Relaxed structures: Be2TaVB2

In Be2TaVB2, one V atom in 4 was replaced by Mn, Mo or W. All runs used one cell of 24 atoms, in which the atoms and the lattice relaxed.

Mn substituting for V in Be2TaVB2 (P-6m2), 1 in 4, spin-polarized, relaxed in PBEsol (VASP):
{"group": "P-6m2", "cell": {"a": 6.408, "c": 6.103}, "sites": [["B", "2i", "2/3", "1/3", 0.2359], ["B", "6n", 0.1671, 0.3341, 0.2382], ["Be", "2h", "1/3", "2/3", 0.2311], ["Be", "6n", 0.3314, 0.1657, 0.2283], ["Mn", "1a", 0, 0, 0], ["Ta", "1b", 0, 0, 0.5], ["Ta", "3k", 0.5006, 0.0013, 0.5], ["V", "3j", 0.001, 0.5005, 0]]}

Mo substituting for V in Be2TaVB2 (P-6m2), 1 in 4, relaxed in PBEsol (VASP):
{"group": "P-6m2", "cell": {"a": 6.415, "c": 6.202}, "sites": [["B", "2i", "2/3", "1/3", 0.2393], ["B", "6n", 0.1671, 0.3341, 0.2408], ["Be", "2h", "1/3", "2/3", 0.2309], ["Be", "6n", 0.3361, 0.168, 0.2361], ["Mo", "1a", 0, 0, 0], ["Ta", "1b", 0, 0, 0.5], ["Ta", "3k", 0.0004, 0.5002, 0.5], ["V", "3j", 0.5004, 0.0008, 0]]}

W substituting for V in Be2TaVB2 (P-6m2), 1 in 4, relaxed in PBEsol (VASP):
{"group": "P-6m2", "cell": {"a": 6.411, "c": 6.21}, "sites": [["B", "2i", "2/3", "1/3", 0.2397], ["B", "6n", 0.1668, 0.3335, 0.2404], ["Be", "2h", "1/3", "2/3", 0.2305], ["Be", "6n", 0.3367, 0.1683, 0.2369], ["Ta", "1b", 0, 0, 0.5], ["Ta", "3k", 0.0008, 0.5004, 0.5], ["V", "3j", 0.5008, 0.0016, 0], ["W", "1a", 0, 0, 0]]}
